Relaxed structures: HfCoNiSi2

Shear strain was applied to HfCoNiSi2 between [001] and [110]. The strain is the decrease of the right angle between them, in hundredths of a radian. Only the atoms relaxed in the strained cells.

HfCoNiSi2 (I-4m2), +1.2% shear strain between [001] and [110], spin-polarized, relaxed in PBEsol (VASP):
{"group": "C2", "cell": {"a": 5.216, "b": 5.215, "c": 5.448, "beta": 117.91}, "sites": [["Co", "2b", 0, 0.751, 0.5], ["Hf", "2a", 0, 0.9999, 0], ["Ni", "2b", 0, 0.2491, 0.5], ["Si", "4c", 0.1199, 0.5, 0.2384]]}

HfCoNiSi2 (I-4m2), +2.4% shear strain between [001] and [110], spin-polarized, relaxed in PBEsol (VASP):
{"group": "C2", "cell": {"a": 5.216, "b": 5.215, "c": 5.421, "beta": 117.37}, "sites": [["Co", "2b", 0, 0.752, 0.5], ["Hf", "2a", 0, 0.9998, 0], ["Ni", "2b", 0, 0.2482, 0.5], ["Si", "4c", 0.1206, 0.5, 0.2384]]}

HfCoNiSi2 (I-4m2), +3.6% shear strain between [001] and [110], spin-polarized, relaxed in PBEsol (VASP):
{"group": "C2", "cell": {"a": 5.216, "b": 5.215, "c": 5.393, "beta": 116.84}, "sites": [["Co", "2b", 0, 0.7529, 0.5], ["Hf", "2a", 0, 0.9998, 0], ["Ni", "2b", 0, 0.2473, 0.5], ["Si", "4c", 0.1213, 0.5, 0.2384]]}
